Relaxed structures: Mg2VO4

In Mg2VO4, one V atom in 4 was replaced by Cr or Fe. All runs used one cell of 28 atoms, in which the atoms and the lattice relaxed.

Cr substituting for V in Mg2VO4 (Fd-3m), 1 in 4, spin-polarized, relaxed in PBEsol:
{"group": "P-4m2", "cell": {"a": 5.882, "c": 8.321}, "sites": [["Cr", "1a", 0, 0, 0], ["Mg", "4j", 0, 0.2493, 0.626], ["Mg", "4k", 0.2488, 0.5, 0.8758], ["O", "4j", 0, 0.2505, 0.376], ["O", "4j", 0, 0.2512, 0.8743], ["O", "4k", 0.2496, 0.5, 0.6251], ["O", "4k", 0.2518, 0.5, 0.1252], ["V", "1c", 0.5, 0.5, 0.5], ["V", "2g", 0, 0.5, 0.2491]]}

Cr substituting for V in Mg2VO4 (Fd-3m), 1 in 4, spin-polarized, relaxed in r2SCAN (doubtful: this method may have relaxed the cell to another structure than the given one):
{"group": "P-4m2", "cell": {"a": 5.898, "c": 8.27}, "sites": [["Cr", "1a", 0, 0, 0], ["Mg", "4j", 0, 0.2492, 0.6258], ["Mg", "4k", 0.2497, 0.5, 0.8762], ["O", "4j", 0, 0.2467, 0.374], ["O", "4j", 0, 0.2513, 0.8768], ["O", "4k", 0.2485, 0.5, 0.627], ["O", "4k", 0.2548, 0.5, 0.1267], ["V", "1c", 0.5, 0.5, 0.5], ["V", "2g", 0, 0.5, 0.249]]}

Fe substituting for V in Mg2VO4 (Fd-3m), 1 in 4, spin-polarized, relaxed in PBEsol:
{"group": "P-4m2", "cell": {"a": 5.894, "c": 8.341}, "sites": [["Fe", "1a", 0, 0, 0], ["Mg", "4j", 0, 0.2476, 0.6285], ["Mg", "4k", 0.2434, 0.5, 0.8771], ["O", "4j", 0, 0.2541, 0.3775], ["O", "4j", 0, 0.2605, 0.8669], ["O", "4k", 0.2516, 0.5, 0.1284], ["O", "4k", 0.2553, 0.5, 0.6202], ["V", "1c", 0.5, 0.5, 0.5], ["V", "2g", 0, 0.5, 0.2487]]}

Fe substituting for V in Mg2VO4 (Fd-3m), 1 in 4, spin-polarized, relaxed in r2SCAN (doubtful: this method may have relaxed the cell to another structure than the given one):
{"group": "P-4m2", "cell": {"a": 5.923, "c": 8.272}, "sites": [["Fe", "1a", 0, 0, 0], ["Mg", "4j", 0, 0.2433, 0.6279], ["Mg", "4k", 0.2436, 0.5, 0.8785], ["O", "4j", 0, 0.2506, 0.3775], ["O", "4j", 0, 0.2633, 0.8677], ["O", "4k", 0.2574, 0.5, 0.1304], ["O", "4k", 0.2583, 0.5, 0.6178], ["V", "1c", 0.5, 0.5, 0.5], ["V", "2g", 0, 0.5, 0.2455]]}
